Relaxed structures: AuAlO2

In AuAlO2, one Al atom in 8 was replaced by Si, Zn or Cd. All runs used one cell of 32 atoms, in which the atoms and the lattice relaxed.

Si substituting for Al in AuAlO2 (P63/mmc), 1 in 8, relaxed in PBE (GPAW):
{"group": "P-3m1", "cell": {"a": 5.816, "c": 12.731}, "sites": [["Al", "1b", 0, 0, 0.5], ["Al", "3e", 0, 0.5, 0], ["Al", "3f", 0, 0.5, 0.5], ["Au", "2d", "1/3", "2/3", 0.7495], ["Au", "6i", 0.1663, 0.3327, 0.2523], ["O", "2d", "1/3", "2/3", 0.576], ["O", "2d", "1/3", "2/3", 0.9284], ["O", "6i", 0.1577, 0.3155, 0.0743], ["O", "6i", 0.1668, 0.3336, 0.4246], ["Si", "1a", 0, 0, 0]]}

Zn substituting for Al in AuAlO2 (P63/mmc), 1 in 8, relaxed in PBE (GPAW) (doubtful):
{"group": "P-3m1", "cell": {"a": 5.93, "c": 12.322}, "sites": [["Al", "1b", 0, 0, 0.5], ["Al", "3e", 0, 0.5, 0], ["Al", "3f", 0, 0.5, 0.5], ["Au", "2d", "1/3", "2/3", 0.7497], ["Au", "6i", 0.168, 0.3361, 0.2492], ["O", "2d", "1/3", "2/3", 0.5762], ["O", "2d", "1/3", "2/3", 0.9203], ["O", "6i", 0.1663, 0.3325, 0.4231], ["O", "6i", 0.1772, 0.3543, 0.0798], ["Zn", "1a", 0, 0, 0]]}

Cd substituting for Al in AuAlO2 (P63/mmc), 1 in 8, relaxed in PBE (GPAW) (doubtful):
{"group": "P-3m1", "cell": {"a": 6.007, "c": 12.327}, "sites": [["Al", "1b", 0, 0, 0.5], ["Al", "3e", 0, 0.5, 0], ["Al", "3f", 0, 0.5, 0.5], ["Au", "2d", "1/3", "2/3", 0.749], ["Au", "6i", 0.1694, 0.3388, 0.2508], ["Cd", "1a", 0, 0, 0], ["O", "2d", "1/3", "2/3", 0.5754], ["O", "2d", "1/3", "2/3", 0.9192], ["O", "6i", 0.1661, 0.3321, 0.4241], ["O", "6i", 0.1859, 0.3717, 0.082]]}
